Crystal record: Ni3AgSn2Bi (Cm)

The starting structure is that of Ni3Sn4 (C2/m), with 1/4 of the Sn replaced by Ag and 1/4 of the Sn replaced by Bi in one ordered arrangement.

How was it computed?
Structure relaxed by r2SCAN in the program VASP. Relaxed separately: PBEsol (VASP) and the machine-learned potential MACE-MPA-0.

Computing times, on virtual CPUs of a shared Intel Xeon server
Method | k-points | One run
r2SCAN (VASP) | 9×9×8 | 5.6 min on 16 CPUs
PBEsol (VASP) | 9×9×8 | 2.7 min on 6 CPUs
TPSS (VASP) | 9×9×8 | 11 min on 6 CPUs
MACE-MPA-0 | n/a | under 1 s on 1 CPU
One run is the wall time to compute the 7-atom cell from scratch, at fixed geometry with those k-points, plus any analysis of its bands, orbitals and charges, which differs between methods.

The properties listed below are for a state with no moment on Ni. The density of states is a broadened average over interpolated bands, and can be 20% or more from the value at the Fermi level itself.

Where are the atoms?
The crystal is monoclinic (Cm). Its primitive cell in extended XYZ format, in Å:
7
Lattice="6.142 -2.097 -0.0554 6.142 2.097 -0.0554 -1.4008 0 4.8774" pbc="T T T"
Ni -0.01 0 0.117
Ni 2.199 0 1.512
Ni 8.745 0 3.151
Ag 6.634 0 1.569
Sn 0.927 0 3.761
Sn 9.821 0 0.786
Bi 4.334 0 3.404

What does the calculation predict?
Property | r2SCAN | PBEsol | MACE-MPA-0
Formation energy (eV/atom) | 0.022 | −0.072 | −0.035
Volume per atom (Å³) | 17.90 | 17.50 | 18.44
Bulk modulus (GPa) | n/a | n/a | 86
Density of states at E_F (states/eV per atom) | 0.51 | 0.52 | n/a

It has no band gap in r2SCAN, and the states at the Fermi level are mainly Ni d.

What is known of its stability?
At 0 K, MACE-MPA-0 finds no imaginary vibration in a supercell of 56 atoms. In r2SCAN it is unstable against its elements.